Tetragonal CsLuSn2O6 from first principles

This crystal was built from CsLaSn2O6 (I-42m; itself made from BaPbO3 by substitution) by replacing La by Lu.

Structure relaxed by PBEsol in the program VASP. Also run on that structure: the hybrid HSE06@PBE (GPAW) and mBJ (VASP). Relaxed separately: the machine-learned potential SevenNet-l3i5.

Computing times, on virtual CPUs of a shared server
Method | k-points | One run
PBEsol (VASP) | 7×7×7 | not given
mBJ (VASP) | 7×7×7 | not given
HSE06@PBE (GPAW) | 4×4×4 | 11 min on 6 CPUs
SevenNet-l3i5 | n/a | 1.1 s on 1 CPU
One run is the wall time to compute the 10-atom cell from scratch, at fixed geometry with those k-points, plus any analysis of its bands, orbitals and charges, which differs between methods.

A machine-learned potential finds that this structure, once disturbed, distorts and gains at least 47 meV per atom.

The crystal is tetragonal (I-42m). Its primitive cell in extended XYZ format, in Å:
10
Lattice="-2.8359 2.8359 4.1603 2.8359 -2.8359 4.1603 2.8359 2.8359 -4.1603" pbc="T T T"
O 1.034 1.034 2.458
O -1.034 1.034 5.863
O 1.034 -1.034 5.863
O 1.802 1.802 -1.703
O 0 2.836 0
O 2.836 0 0
Sn 0 2.836 2.08
Sn 2.836 0 2.08
Cs 0 0 0
Lu 0 0 4.16

Lu has 4 O at 2.24 Å; Sn has 6 O at 2.08 to 2.11 Å.

Band gap (eV): PBEsol gives 0.83, HSE06@PBE gives 2.38, mBJ gives 2.17
Formation energy (eV/atom): PBEsol gives −1.998, SevenNet-l3i5 gives −1.878
Volume per atom (Å³): PBEsol gives 13.38, SevenNet-l3i5 gives 13.81
Harmonic-mean electron mass (m_e): PBEsol gives 0.226

In PBEsol the gap is indirect; the valence edge is mainly O p; the conduction edge is mainly Sn s and O s.

At 0 K, SevenNet-l3i5 finds it unstable, with imaginary vibration at the zone centre (down to 180i cm⁻¹).